Relaxed structures: B2PAs

In B2PAs, every B atom was replaced by Al or Ga. Each began in the structure of B2PAs, and the atoms and the lattice relaxed within its symmetry.

B2PAs (I-42d), relaxed in SCAN (GPAW):
{"group": "I-42d", "cell": {"a": 4.651, "c": 9.287}, "sites": [["As", "4a", 0, 0, 0], ["B", "8d", 0.2309, 0.75, 0.625], ["P", "4b", 0, 0, 0.5]]}

Al2PAs (I-42d), relaxed in r2SCAN (VASP):
{"group": "I-42d", "cell": {"a": 5.574, "c": 11.14}, "sites": [["Al", "8d", 0.2386, 0.75, 0.625], ["As", "4a", 0, 0, 0], ["P", "4b", 0, 0, 0.5]]}

Al2PAs (I-42d), relaxed in SCAN (GPAW):
{"group": "I-42d", "cell": {"a": 5.572, "c": 11.137}, "sites": [["Al", "8d", 0.2386, 0.75, 0.625], ["As", "4a", 0, 0, 0], ["P", "4b", 0, 0, 0.5]]}

Ga2PAs (I-42d), relaxed in r2SCAN (VASP):
{"group": "I-42d", "cell": {"a": 5.559, "c": 11.108}, "sites": [["As", "4a", 0, 0, 0], ["Ga", "8d", 0.2376, 0.75, 0.625], ["P", "4b", 0, 0, 0.5]]}

Ga2PAs (I-42d), relaxed in SCAN (GPAW):
{"group": "I-42d", "cell": {"a": 5.572, "c": 11.138}, "sites": [["As", "4a", 0, 0, 0], ["Ga", "8d", 0.2389, 0.75, 0.625], ["P", "4b", 0, 0, 0.5]]}
